Relaxed structures: Co3Fe

Films of Co3Fe with (111) faces were cut to different thicknesses. Each has the bulk's composition, and bare surfaces. The in-plane lattice was held at the bulk's, and all atoms relaxed.

The (111) surface of Co3Fe (Pm-3m), 4.0 Å film, spin-polarized, relaxed in PBEsol (VASP):
8
Lattice="4.926 0 0 -2.463 4.266 0 0 0 15.011" pbc="T T F"
Co 0 1.416 6.549
Fe 2.463 1.422 6.531
Co -1.237 3.558 6.549
Co 1.237 3.558 6.549
Co 1.226 0.708 8.462
Co 3.7 0.708 8.462
Fe 0 2.844 8.48
Co 2.463 2.85 8.462

The (111) surface of Co3Fe (Pm-3m), 6.0 Å film, spin-polarized, relaxed in PBEsol (VASP):
12
Lattice="4.926 0 0 -2.463 4.266 0 0 0 17.0221" pbc="T T F"
Co 0 1.414 6.529
Fe 2.463 1.422 6.536
Co -1.239 3.559 6.529
Co 1.239 3.559 6.529
Co 1.231 0.711 8.511
Co 3.695 0.711 8.511
Fe 0 2.844 8.511
Co 2.463 2.844 8.511
Fe 0 0 10.486
Co 2.463 0.008 10.493
Co 1.239 2.129 10.493
Co 3.688 2.129 10.493

The (111) surface of Co3Fe (Pm-3m), 8.0 Å film, spin-polarized, relaxed in PBEsol (VASP):
16
Lattice="4.926 0 0 -2.463 4.266 0 0 0 19.0331" pbc="T T F"
Co 0 1.417 6.538
Fe 2.463 1.422 6.478
Co -1.236 3.558 6.538
Co 1.236 3.558 6.538
Co 1.233 0.712 8.485
Co 3.693 0.712 8.485
Co 2.463 2.843 8.485
Fe 0 2.844 8.56
Fe 0 0 10.473
Co 2.463 0.002 10.548
Co 1.233 2.132 10.548
Co 3.693 2.132 10.548
Co 0 1.427 12.495
Co -1.227 3.552 12.495
Co 1.227 3.552 12.495
Fe 2.463 1.422 12.555
